Relaxed structures: Zn4GeSiO8

One point defect at a time was put into Zn4GeSiO8: Zn interstitial; Cu interstitial. The perfect cell has 28 atoms. Its lattice was held, and the atoms relaxed.

A neutral Zn interstitial in Zn4GeSiO8 (I-4), 28-atom cell, relaxed in PBEsol (VASP):
29
Lattice="0 0 -6.5414 0 7.0848 0 7.0848 0 0" pbc="T T T"
O 5.032 4.038 -6.345
O 0.426 4.929 -6.268
O 6.635 2.079 -6.177
O 2.08 0.285 -5.88
O 2.457 3.252 -5.884
O 4.966 6.849 -5.849
Zn 1.216 1.847 -5.112
Zn 5.988 5.445 -5.039
Ge 3.507 0.011 -4.934
Zn 5.239 2.393 -4.666
Zn 1.807 4.631 -4.549
O 3.285 5.689 -3.971
O 3.809 1.391 -3.935
O 0.411 5.867 -3.848
O 6.705 1.367 -3.673
O 5.492 4.045 -3.708
O 1.594 3.04 -3.489
Si 0.025 0.006 -2.89
Zn 6.964 3.237 -2.787
Zn 4.526 5.266 -2.564
Zn 2.575 1.757 -2.478
O 5.822 6.621 -1.971
O 1.309 0.378 -1.943
O 3.98 2.208 -1.252
O 3.093 4.834 -1.341
Zn 5.393 0.945 -0.749
Zn 1.695 6.042 -0.711
Ge 6.668 3.623 -0.592
Si 3.574 3.569 -0.427

A neutral Cu interstitial in Zn4GeSiO8 (I-4), 28-atom cell, relaxed in PBEsol (VASP):
29
Lattice="0 0 -6.5414 0 7.0848 0 7.0848 0 0" pbc="T T T"
O 2.146 0.037 -5.976
O 5.094 0.103 -5.784
Zn 1.395 1.768 -5.695
O 2.161 3.548 -5.707
O 4.948 3.709 -5.699
Zn 5.987 5.379 -5.622
Zn 5.79 2.039 -5.197
Ge 3.525 7.035 -4.901
O 0.178 1.386 -4.154
O 0.173 5.688 -4.187
Zn 1.774 4.562 -4.06
O 3.275 1.452 -3.986
O 3.467 5.553 -3.962
Si 0.071 7.062 -3.305
Cu 4.549 2.51 -3.218
O 5.714 3.747 -2.611
O 5.684 7.025 -2.546
O 1.491 3.488 -2.448
Zn 4.661 5.362 -2.44
O 1.349 0.029 -2.287
Zn 2.251 1.712 -2.279
Ge 7.074 3.562 -1.513
Zn 5.25 1.04 -1.047
O 3.626 2.191 -0.89
O 3.509 5.002 -0.913
Zn 1.768 5.878 -0.852
O 0.028 5.077 -0.627
O 6.927 2.08 -0.497
Si 3.559 3.617 -0.036
